Relaxed structures: Mg2SiGeO6

Shear strain was applied to Mg2SiGeO6 between [010] and [100]. The strain is the decrease of the right angle between them, in hundredths of a radian. Indices refer to the conventional cell of the ordered crystal (Cm). Only the atoms relaxed in the strained cells.

Mg2SiGeO6 (Cm), +1.12% shear strain between [010] and [100], relaxed in PBEsol (VASP):
10
Lattice="-2.875 -0.0161 0 1.468 5.4499 0.0014 -0.0093 -1.6595 -6.1765" pbc="T T T"
O -1.422 1.79 -5.236
Mg -0.029 -0.028 -5.129
O -1.461 -1.246 -4.801
Ge 0.01 2.608 -4.145
O 0.013 0.886 -3.205
O -1.432 2.827 -2.861
Si -1.429 1.166 -2.012
O -1.42 -0.349 -1.4
Mg -1.382 3.876 -1.083
O 0.002 1.892 -1.006

Mg2SiGeO6 (Cm), +2.25% shear strain between [010] and [100], relaxed in PBEsol (VASP):
10
Lattice="-2.875 -0.0323 0 1.4987 5.458 0.0014 -0.0187 -1.6595 -6.1765" pbc="T T T"
O -1.406 1.784 -5.236
Mg -0.059 -0.03 -5.128
O -1.484 -1.254 -4.801
Ge 0.02 2.607 -4.145
O 0.026 0.886 -3.206
O -1.426 2.819 -2.86
Si -1.42 1.158 -2.012
O -1.403 -0.357 -1.399
Mg -1.326 3.868 -1.084
O 0.004 1.892 -1.005

Mg2SiGeO6 (Cm), +3.38% shear strain between [010] and [100], relaxed in PBEsol (VASP):
10
Lattice="-2.875 -0.0486 0 1.5295 5.4661 0.0014 -0.028 -1.6595 -6.1765" pbc="T T T"
O -1.39 1.779 -5.237
Mg -0.088 -0.034 -5.128
O -1.507 -1.264 -4.8
Ge 0.03 2.605 -4.146
O 0.039 0.886 -3.206
O -1.421 2.811 -2.859
Si -1.411 1.151 -2.011
O -1.386 -0.364 -1.399
Mg -1.27 3.862 -1.085
O 0.007 1.891 -1.005
